Relaxed structures: Cu2CdSiS4

In Cu2CdSiS4, one Cd atom in 4 was replaced by Cr or Nb. All runs used one cell of 32 atoms, in which the atoms and the lattice relaxed.

Cr substituting for Cd in Cu2CdSiS4 (Pmn21), 1 in 4, spin-polarized, relaxed in HSE06:
32
Lattice="0 6.4164 6.2395 0 -6.4544 6.2789 7.6675 -0.019 6.2592" pbc="T T T"
Cu 1.886 1.158 3.143
Cd 0 -2.237 3.2
S 2.125 -1.037 3.966
S 0 2.052 4.166
Cu 5.783 -1.145 6.225
Si 0 -4.363 6.34
Cu 1.899 -1.163 6.276
Si 0 2.074 6.312
Cd 3.838 2.211 6.257
S 0 -2.313 6.947
S 0 4.12 6.904
S 1.708 -5.398 7.103
S 1.707 1.038 7.07
S 5.959 1.037 7.084
S 3.857 -1.906 7.287
Si 3.866 -2.113 9.415
Cu 1.894 1.014 9.396
Cu 5.782 1.139 9.402
Si 3.801 4.322 9.395
Cr 0 -2.218 9.454
S 3.873 -4.173 9.993
S 3.795 2.263 9.973
S 2.096 -1.191 10.174
S 5.543 -1.056 10.225
S 5.571 5.245 10.154
S 0 1.865 10.444
Cu 1.885 -1.164 12.484
Cu 5.768 -1.182 12.535
Cd 3.83 2.192 12.516
S 5.961 1.019 13.33
S 3.811 -1.925 13.547
Cu 5.774 0.995 15.655

Cr substituting for Cd in Cu2CdSiS4 (Pmn21), 1 in 4, spin-polarized, relaxed in PBEsol:
32
Lattice="0 6.2834 6.1527 0 -6.3385 6.2099 7.5484 -0.0276 6.1813" pbc="T T T"
Cu 1.84 1.139 3.105
Cd 0 -2.19 3.155
S 2.075 -0.979 3.952
S 0 2.011 4.074
Cu 5.692 -1.128 6.134
Cu 1.867 -1.146 6.195
Si 0 2.021 6.238
Cd 3.777 2.159 6.161
Si 0 -4.279 6.278
S 0 4.084 6.803
S 0 -2.215 6.884
S 1.703 0.98 7.02
S 5.845 0.977 7.022
S 1.703 -5.334 7.051
S 3.795 -1.844 7.164
Cr 0 -2.215 9.287
Si 3.799 -2.079 9.301
Cu 1.86 0.953 9.289
Cu 5.708 1.112 9.286
Si 3.75 4.232 9.272
S 3.734 2.149 9.829
S 3.814 -4.162 9.858
S 5.546 5.127 10.036
S 2.002 -1.184 10.065
S 5.473 -1.006 10.133
S 0 1.794 10.287
Cu 1.857 -1.156 12.315
Cd 3.772 2.132 12.342
Cu 5.681 -1.174 12.376
S 5.845 0.953 13.202
S 3.753 -1.872 13.346
Cu 5.688 0.925 15.47

Cr substituting for Cd in Cu2CdSiS4 (Pmn21), 1 in 4, spin-polarized, relaxed in r2SCAN:
32
Lattice="0 6.3434 6.2025 0 -6.3916 6.2526 7.6259 -0.0241 6.2276" pbc="T T T"
Cu 1.864 1.142 3.13
Cd 0 -2.204 3.179
S 2.112 -1.007 3.97
S 0 2.013 4.125
Cu 1.889 -1.155 6.243
Cu 5.749 -1.134 6.186
Cd 3.817 2.173 6.213
Si 0 -4.32 6.315
Si 0 2.041 6.279
S 0 -2.261 6.912
S 0 4.1 6.851
S 1.703 -5.364 7.093
S 1.703 1.006 7.058
S 5.923 1.004 7.068
S 3.835 -1.868 7.237
Si 3.786 4.277 9.343
Cr 0 -2.209 9.383
Si 3.84 -2.09 9.368
Cu 1.88 0.98 9.352
Cu 5.762 1.118 9.358
S 3.852 -4.165 9.926
S 3.774 2.202 9.901
S 2.064 -1.178 10.14
S 5.562 5.189 10.115
S 5.514 -1.031 10.198
S 0 1.819 10.379
Cu 1.877 -1.159 12.413
Cd 3.809 2.149 12.44
Cu 5.737 -1.179 12.47
S 5.923 0.982 13.286
S 3.791 -1.892 13.465
Cu 5.745 0.956 15.58

Cr substituting for Cd in Cu2CdSiS4 (Pmn21), 1 in 4, spin-polarized, relaxed in r2SCAN+rVV10:
32
Lattice="0 6.3067 6.1824 0 -6.3578 6.2355 7.5987 -0.0255 6.2089" pbc="T T T"
Cu 1.856 1.138 3.119
Cd 0 -2.19 3.17
S 2.101 -0.998 3.962
S 0 2.002 4.11
Cu 1.883 -1.154 6.222
Cu 5.728 -1.131 6.165
Cd 3.803 2.157 6.189
Si 0 -4.297 6.299
Si 0 2.029 6.261
S 0 4.084 6.832
S 0 -2.243 6.897
S 1.7 0.997 7.04
S 5.898 0.994 7.049
S 1.7 -5.338 7.076
S 3.822 -1.855 7.213
Si 3.829 -2.082 9.34
Cu 1.872 0.97 9.322
Cu 5.743 1.113 9.328
Si 3.77 4.25 9.313
Cr 0 -2.194 9.356
S 3.84 -4.154 9.896
S 3.759 2.178 9.869
S 2.054 -1.175 10.113
S 5.545 5.157 10.086
S 5.498 -1.024 10.171
S 0 1.804 10.347
Cu 1.87 -1.157 12.374
Cu 5.716 -1.18 12.431
Cd 3.796 2.132 12.398
S 5.899 0.971 13.249
S 3.777 -1.88 13.422
Cu 5.727 0.945 15.531

Nb substituting for Cd in Cu2CdSiS4 (Pmn21), 1 in 4, spin-polarized, relaxed in HSE06:
32
Lattice="0 6.4962 6.2255 0 -6.5221 6.2519 7.6307 -0.0129 6.2387" pbc="T T T"
Cd 0 -2.243 3.139
Cu 1.915 1.153 3.117
S 2.108 -1.04 3.956
S 0 1.985 4.1
Cu 5.764 -1.159 6.194
Si 0 -4.434 6.318
Cu 1.845 -1.194 6.275
Si 0 2.032 6.272
Cd 3.819 2.247 6.256
S 0 4.108 6.812
S 0 -2.405 7.017
S 1.712 1.024 7.05
S 5.922 1.023 7.044
S 1.709 -5.486 7.057
S 3.834 -1.932 7.256
Si 3.832 -2.092 9.387
Cu 1.902 1.116 9.363
Cu 5.715 1.14 9.356
Si 3.798 4.417 9.374
Nb 0 -2.282 9.519
S 3.831 -4.155 9.965
S 3.8 2.354 9.952
S 2.069 -1.088 10.141
S 5.562 5.421 10.128
S 5.523 -1.053 10.195
S 0 1.945 10.402
Cu 1.866 -1.172 12.432
Cu 5.785 -1.207 12.514
Cd 3.811 2.234 12.495
S 5.919 1.011 13.288
S 3.796 -1.945 13.495
Cu 5.729 1.103 15.602

Nb substituting for Cd in Cu2CdSiS4 (Pmn21), 1 in 4, spin-polarized, relaxed in PBEsol:
32
Lattice="0 6.3644 6.1388 0 -6.4064 6.1821 7.5374 -0.021 6.1604" pbc="T T T"
Cd 0 -2.2 3.09
Cu 1.889 1.132 3.077
S 2.054 -0.986 3.945
S 0 1.933 3.994
Cu 5.7 -1.152 6.102
Cu 1.813 -1.192 6.199
Si 0 1.962 6.195
Cd 3.775 2.186 6.159
Si 0 -4.353 6.254
S 0 4.061 6.703
S 1.705 -5.426 7.001
S 0 -2.314 6.974
S 1.718 0.957 6.993
S 5.832 0.959 6.98
S 3.791 -1.875 7.121
Cu 1.881 1.084 9.245
Cu 5.648 1.111 9.238
Si 3.745 4.331 9.242
Si 3.792 -2.054 9.263
Nb 0 -2.234 9.433
S 3.786 -4.139 9.826
S 3.751 2.246 9.804
S 2.011 -1.047 10.035
S 5.526 5.339 10.013
S 5.483 -1.007 10.105
S 0 1.868 10.239
Cu 1.837 -1.173 12.263
Cd 3.763 2.165 12.32
Cu 5.724 -1.213 12.36
S 5.82 0.936 13.154
S 3.746 -1.896 13.281
Cu 5.657 1.063 15.406

Nb substituting for Cd in Cu2CdSiS4 (Pmn21), 1 in 4, spin-polarized, relaxed in r2SCAN:
32
Lattice="0 6.4226 6.193 0 -6.4571 6.2285 7.6012 -0.0172 6.2107" pbc="T T T"
Cd 0 -2.21 3.121
Cu 1.902 1.142 3.107
S 2.094 -1.009 3.964
S 0 1.949 4.057
Cu 1.839 -1.19 6.245
Cu 5.742 -1.153 6.159
Si 0 1.995 6.246
Cd 3.805 2.206 6.215
Si 0 -4.393 6.293
S 0 4.085 6.766
S 1.704 -5.45 7.05
S 0 -2.351 6.981
S 1.711 0.989 7.041
S 5.897 0.99 7.032
S 3.822 -1.895 7.207
Si 3.82 -2.069 9.343
Cu 1.895 1.092 9.322
Cu 5.7 1.125 9.317
Si 3.781 4.371 9.325
Nb 0 -2.255 9.477
S 3.818 -4.146 9.904
S 3.783 2.294 9.886
S 2.049 -1.067 10.114
S 5.552 5.373 10.096
S 5.507 -1.026 10.174
S 0 1.896 10.34
Cu 1.859 -1.17 12.369
Cd 3.797 2.188 12.426
Cu 5.762 -1.207 12.456
S 5.89 0.972 13.252
S 3.779 -1.912 13.418
Cu 5.706 1.075 15.533

Nb substituting for Cd in Cu2CdSiS4 (Pmn21), 1 in 4, spin-polarized, relaxed in r2SCAN+rVV10:
32
Lattice="0 6.3862 6.1685 0 -6.4267 6.2103 7.5742 -0.0202 6.1894" pbc="T T T"
Cd 0 -2.196 3.106
Cu 1.897 1.136 3.093
S 2.081 -1.002 3.954
S 0 1.928 4.041
Cu 5.722 -1.155 6.134
Cu 1.83 -1.194 6.222
Si 0 1.976 6.224
Cd 3.792 2.187 6.191
Si 0 -4.371 6.276
S 0 4.064 6.736
S 1.7 -5.43 7.031
S 0 -2.336 6.969
S 1.709 0.975 7.02
S 5.874 0.976 7.01
S 3.809 -1.885 7.178
Si 3.808 -2.06 9.31
Cu 1.889 1.089 9.288
Cu 5.677 1.115 9.283
Si 3.766 4.346 9.289
Nb 0 -2.245 9.459
S 3.803 -4.133 9.872
S 3.771 2.273 9.851
S 2.045 -1.057 10.082
S 5.493 -1.022 10.143
S 5.529 5.349 10.061
S 0 1.881 10.302
Cu 1.852 -1.175 12.324
Cu 5.744 -1.214 12.411
Cd 3.782 2.167 12.38
S 5.865 0.955 13.209
S 3.766 -1.905 13.368
Cu 5.685 1.069 15.477
